Relaxed structures: LaTiGe2

One point defect at a time was put into LaTiGe2: Ti vacancy; La-on-Ti antisite; Ge vacancy (5-fold site). The perfect cell has 32 atoms. Its lattice was held, and the atoms relaxed.

A neutral Ti vacancy in LaTiGe2 (Cmcm), 32-atom cell, relaxed in PBEsol:
31
Lattice="-8.391 0 0 4.1955 0 -8.2988 2.0978 -9.6534 4.1494" pbc="T T T"
Ge -2.092 -0.701 -7.258
Ge 2.092 -0.701 -7.265
Ge -0.002 -6.367 -5.19
Ge 4.198 -6.359 -5.229
Ti -2.133 -4.82 -5.226
Ti 2.132 -4.821 -5.218
La -4.194 -1.894 -5.192
La -0.001 -1.876 -5.178
La -2.098 -7.779 -3.112
La 2.098 -7.767 -3.112
Ti -4.195 -4.848 -3.105
Ti 0 -4.848 -3.119
Ge -2.098 -3.303 -3.112
Ge 2.098 -3.294 -3.112
Ge -6.293 -0.685 -3.112
Ge -2.098 -0.689 -3.112
Ge -0.003 -8.956 -1.042
Ge 4.199 -8.965 -1.041
Ge -4.193 -6.367 -1.034
Ge -0.002 -6.359 -0.995
Ti -2.062 -4.82 -0.998
Ti 2.063 -4.821 -1.006
La -4.194 -1.876 -1.046
La -0.001 -1.894 -1.032
La -2.091 -7.764 1.037
La 2.091 -7.764 1.038
Ti -4.196 -4.82 1.037
Ge -6.311 -3.272 1.033
Ge -2.08 -3.272 1.042
Ge -4.199 -8.965 3.116
Ge 0.003 -8.956 3.117

A neutral La-on-Ti antisite in LaTiGe2 (Cmcm), 32-atom cell, relaxed in PBEsol:
32
Lattice="-8.391 0 0 4.1955 0 -8.2988 2.0978 -9.6534 4.1494" pbc="T T T"
Ge -2.1 -0.663 -7.279
Ge 2.1 -0.663 -7.244
Ge 0.003 -6.4 -5.198
Ti -2.08 -4.827 -5.161
Ti 2.084 -4.825 -5.16
La -4.197 -1.842 -5.175
La 0.001 -1.83 -5.149
Ge 4.198 -6.516 -4.98
La -2.098 -7.84 -3.112
La 2.098 -7.818 -3.112
Ti -4.198 -4.817 -3.077
Ti 0.003 -4.817 -3.148
Ge -2.098 -3.257 -3.112
Ge 2.098 -3.243 -3.112
Ge -6.293 -0.661 -3.112
Ge -2.098 -0.683 -3.112
Ge -0.003 -6.516 -1.244
Ti -2.115 -4.827 -1.063
Ti 2.112 -4.825 -1.064
La -4.197 -1.83 -1.075
Ge 0.01 -9.006 -1.044
Ge 4.186 -8.958 -1.033
Ge -4.199 -6.4 -1.026
La 0.002 -1.842 -1.049
La -2.111 -7.812 1.028
La 2.111 -7.812 1.046
Ti -4.196 -4.85 1.037
La 0 -4.833 1.037
Ge -6.095 -3.14 1.036
Ge -2.296 -3.14 1.039
Ge -4.186 -8.958 3.108
Ge -0.01 -9.006 3.118

A neutral Ge vacancy (5-fold site) in LaTiGe2 (Cmcm), 32-atom cell, relaxed in PBEsol:
31
Lattice="-8.391 0 0 4.1955 0 -8.2988 2.0978 -9.6534 4.1494" pbc="T T T"
Ge -2.098 -0.715 -7.261
Ge 2.097 -0.659 -7.324
Ge 0 -6.381 -5.187
Ti -2.144 -4.822 -5.185
Ti 2.144 -4.822 -5.188
La -4.196 -1.879 -5.187
La 0 -1.865 -5.187
Ti -4.186 -4.823 -3.227
La -2.065 -7.818 -3.088
La 2.064 -7.814 -3.087
Ti -0.013 -4.848 -3.099
Ge -2.105 -3.259 -3.125
Ge 2.103 -3.291 -3.116
Ge -6.293 -0.715 -3.112
Ge -2.097 -0.659 -3.05
Ge 4.196 -8.984 -1.053
Ge -4.194 -6.369 -1.103
Ge 0 -8.984 -1.022
Ge -0.002 -6.369 -0.972
Ti -2.098 -4.825 -1.037
Ti 2.098 -4.838 -1.037
La -4.189 -1.873 -1.03
La -0.006 -1.873 -1.045
La -2.131 -7.818 1.013
La 2.131 -7.814 1.012
Ti -4.183 -4.848 1.025
Ge -6.298 -3.291 1.041
Ge -2.09 -3.259 1.05
Ti -0.01 -4.823 1.152
Ge -4.196 -8.988 3.112
Ge 0 -8.742 3.112
